Relaxed structures: Si2CGe

In Si2CGe, every Si atom was replaced by Sn or Pb. Each began in the structure of Si2CGe, and the atoms and the lattice relaxed within its symmetry.

Si2CGe (P-4m2), relaxed in PBE+D3(BJ) (CP2K):
{"group": "P-4m2", "cell": {"a": 3.413, "c": 5.117}, "sites": [["C", "1a", 0, 0, 0], ["Ge", "1c", 0.5, 0.5, 0.5], ["Si", "2g", 0, 0.5, 0.8067]]}

Sn2CGe (P-4m2), relaxed in PBE+D3(BJ) (CP2K):
{"group": "P-4m2", "cell": {"a": 3.952, "c": 5.704}, "sites": [["C", "1a", 0, 0, 0], ["Ge", "1c", 0.5, 0.5, 0.5], ["Sn", "2g", 0, 0.5, 0.7905]]}

Pb2CGe (P-4m2), relaxed in r2SCAN (VASP):
{"group": "P-4m2", "cell": {"a": 4.1, "c": 6.019}, "sites": [["C", "1a", 0, 0, 0], ["Ge", "1c", 0.5, 0.5, 0.5], ["Pb", "2g", 0, 0.5, 0.7898]]}

Pb2CGe (P-4m2), relaxed in PBE+D3(BJ) (CP2K):
{"group": "P-4m2", "cell": {"a": 4.078, "c": 6.029}, "sites": [["C", "1a", 0, 0, 0], ["Ge", "1c", 0.5, 0.5, 0.5], ["Pb", "2g", 0, 0.5, 0.7894]]}
